Relaxed structures: Pd5Se8

One point defect at a time was put into Pd5Se8: Se vacancy (3-fold site); Pd-on-Se antisite (3-fold site); Se interstitial. The perfect cell has 26 atoms. Its lattice was held, and the atoms relaxed.

Pd5Se8 (I-4m2), relaxed in r2SCAN:
{"group": "I-4m2", "cell": {"a": 7.418, "c": 10.491}, "sites": [["Pd", "2a", 0, 0, 0], ["Pd", "8i", 0, 0.2466, 0.3766], ["Se", "8i", 0, 0.2313, 0.6155], ["Se", "8i", 0, 0.2718, 0.1359]]}

Pd5Se8 (I-4m2), relaxed in PBEsol:
{"group": "I-4m2", "cell": {"a": 7.344, "c": 10.389}, "sites": [["Pd", "2a", 0, 0, 0], ["Pd", "8i", 0, 0.246, 0.3769], ["Se", "8i", 0, 0.2331, 0.6164], ["Se", "8i", 0, 0.2719, 0.136]]}

A neutral Se vacancy (3-fold site) in Pd5Se8 (I-4m2), 26-atom cell, relaxed in r2SCAN:
25
Lattice="-5.2454 0 -5.2454 -5.2454 0 5.2454 0 10.491 0" pbc="T T T"
Se -6.408 6.41 -4.036
Pd -3.966 6.534 -3.966
Pd -6.538 3.965 -3.945
Se -6.651 1.454 -3.818
Se -3.823 9.151 -3.823
Se -3.838 6.655 -1.463
Se -9.064 1.454 -1.405
Se -6.67 3.833 -1.424
Se -1.439 9.069 -1.439
Pd -6.539 1.303 -1.293
Pd -9.19 3.965 -1.293
Pd -1.281 6.52 -1.281
Pd -3.959 9.197 -1.305
Se -4.036 1.207 -1.208
Se -9.281 6.41 -1.162
Se -6.462 9.28 -1.217
Se -1.144 4.042 -1.144
Pd -5.226 5.245 0.019
Pd -0.004 10.479 -0.004
Se -6.454 1.207 1.21
Se -4.04 9.272 1.205
Pd -3.95 1.294 1.295
Pd -6.55 9.197 1.286
Se -3.895 3.799 1.351
Se -6.708 6.655 1.407

A neutral Se vacancy (3-fold site) in Pd5Se8 (I-4m2), 26-atom cell, relaxed in PBEsol:
25
Lattice="-5.1928 0 -5.1928 -5.1928 0 5.1928 0 10.3892 0" pbc="T T T"
Se -6.37 6.369 -3.994
Pd -6.464 3.941 -3.908
Pd -3.944 6.465 -3.944
Se -6.571 1.451 -3.775
Se -3.787 9.042 -3.787
Se -3.806 6.58 -1.461
Se -8.967 1.451 -1.378
Se -6.602 3.802 -1.409
Se -1.426 8.973 -1.426
Pd -6.464 1.292 -1.271
Pd -9.1 3.941 -1.271
Pd -1.278 6.457 -1.278
Pd -3.922 9.098 -1.29
Se -3.98 1.191 -1.188
Se -9.187 6.369 -1.177
Se -6.405 9.186 -1.213
Se -1.143 3.993 -1.143
Pd -5.17 5.196 0.022
Pd -0.01 10.38 -0.01
Se -6.381 1.191 1.212
Se -3.992 9.173 1.201
Pd -3.897 1.278 1.296
Pd -6.483 9.098 1.27
Se -3.835 3.764 1.358
Se -6.654 6.58 1.387

A neutral Pd-on-Se antisite (3-fold site) in Pd5Se8 (I-4m2), 26-atom cell, relaxed in r2SCAN:
26
Lattice="-5.2454 0 -5.2454 -5.2454 0 5.2454 0 10.491 0" pbc="T T T"
Se -6.412 6.515 -4.048
Pd -3.969 6.586 -3.969
Pd -3.855 1.691 -3.855
Pd -6.488 4.07 -3.932
Se -3.863 9.191 -3.863
Se -6.514 1.579 -3.795
Se -3.858 6.736 -1.465
Se -1.491 9.102 -1.491
Se -6.652 3.94 -1.407
Se -4.027 1.321 -1.348
Pd -6.527 1.406 -1.281
Se -9.04 1.579 -1.269
Pd -1.297 6.59 -1.297
Pd -3.994 9.286 -1.339
Pd -9.177 4.07 -1.242
Se -9.293 6.515 -1.167
Se -6.488 9.38 -1.243
Se -1.136 4.111 -1.136
Pd -0.099 10.466 -0.099
Pd -5.204 5.324 0.041
Se -6.594 1.321 1.218
Se -4.079 9.455 1.167
Pd -3.935 1.459 1.311
Pd -6.584 9.286 1.252
Se -3.85 3.915 1.396
Se -6.71 6.736 1.388

A neutral Pd-on-Se antisite (3-fold site) in Pd5Se8 (I-4m2), 26-atom cell, relaxed in PBEsol:
26
Lattice="-5.1928 0 -5.1928 -5.1928 0 5.1928 0 10.3892 0" pbc="T T T"
Se -6.361 6.456 -3.997
Pd -6.394 4.025 -3.89
Pd -3.935 6.494 -3.935
Se -6.463 1.556 -3.76
Pd -3.836 1.789 -3.836
Se -3.826 9.051 -3.826
Se -3.813 6.659 -1.452
Se -1.471 9.014 -1.471
Se -3.981 1.308 -1.357
Se -6.579 3.892 -1.387
Pd -6.461 1.378 -1.269
Se -8.953 1.556 -1.27
Pd -1.283 6.525 -1.283
Pd -3.954 9.188 -1.332
Pd -9.082 4.025 -1.201
Se -9.19 6.456 -1.168
Se -6.431 9.272 -1.238
Se -1.131 4.061 -1.131
Pd -0.077 10.368 -0.077
Pd -5.147 5.274 0.045
Se -6.55 1.308 1.211
Pd -6.525 9.188 1.238
Se -4.043 9.386 1.15
Pd -3.907 1.466 1.286
Se -3.78 3.9 1.413
Se -6.645 6.659 1.38

A neutral Se interstitial in Pd5Se8 (I-4m2), 26-atom cell, relaxed in r2SCAN:
27
Lattice="-5.2454 0 -5.2454 -5.2454 0 5.2454 0 10.491 0" pbc="T T T"
Se -4.029 4.046 -3.955
Pd -6.549 3.945 -3.853
Se -6.461 6.432 -3.945
Se -6.668 1.417 -3.765
Pd -3.948 6.535 -3.838
Se -9.1 1.23 -1.343
Se -6.689 3.827 -1.333
Se -3.818 6.674 -1.318
Pd -6.541 1.338 -1.215
Se -1.325 1.346 -1.238
Pd -9.186 3.956 -1.205
Pd -1.317 6.544 -1.189
Pd -9.151 9.149 -1.226
Pd -3.938 9.167 -1.205
Se -4.005 1.184 -1.116
Se -1.203 3.983 -1.145
Se -9.319 6.609 -1.097
Se -6.554 9.326 -1.078
Pd -5.249 5.242 0.108
Se -6.455 1.237 1.325
Pd -3.939 1.303 1.391
Se -9.056 9.053 1.401
Pd -6.548 9.189 1.416
Se -4.048 9.259 1.416
Se -3.834 3.831 1.538
Se -6.662 6.666 1.545
Se -6.523 9.142 3.942

A neutral Se interstitial in Pd5Se8 (I-4m2), 26-atom cell, relaxed in PBEsol:
27
Lattice="-5.1928 0 -5.1928 -5.1928 0 5.1928 0 10.3892 0" pbc="T T T"
Se -3.986 3.99 -3.906
Se -6.405 6.376 -3.891
Pd -6.486 3.908 -3.815
Pd -3.912 6.46 -3.79
Se -6.593 1.401 -3.73
Se -8.998 1.223 -1.332
Se -6.624 3.797 -1.316
Se -3.786 6.613 -1.295
Pd -6.465 1.338 -1.208
Se -1.302 1.325 -1.229
Pd -9.099 3.918 -1.189
Pd -1.311 6.474 -1.168
Pd -9.051 9.057 -1.218
Pd -3.897 9.081 -1.195
Se -3.96 1.177 -1.123
Se -1.2 3.945 -1.138
Se -9.228 6.536 -1.082
Se -6.485 9.247 -1.077
Pd -5.201 5.194 0.11
Se -6.396 1.227 1.304
Pd -3.898 1.295 1.366
Se -8.97 8.958 1.384
Pd -6.482 9.1 1.4
Se -4.001 9.173 1.399
Se -3.798 3.795 1.525
Se -6.6 6.602 1.537
Se -6.453 9.045 3.907
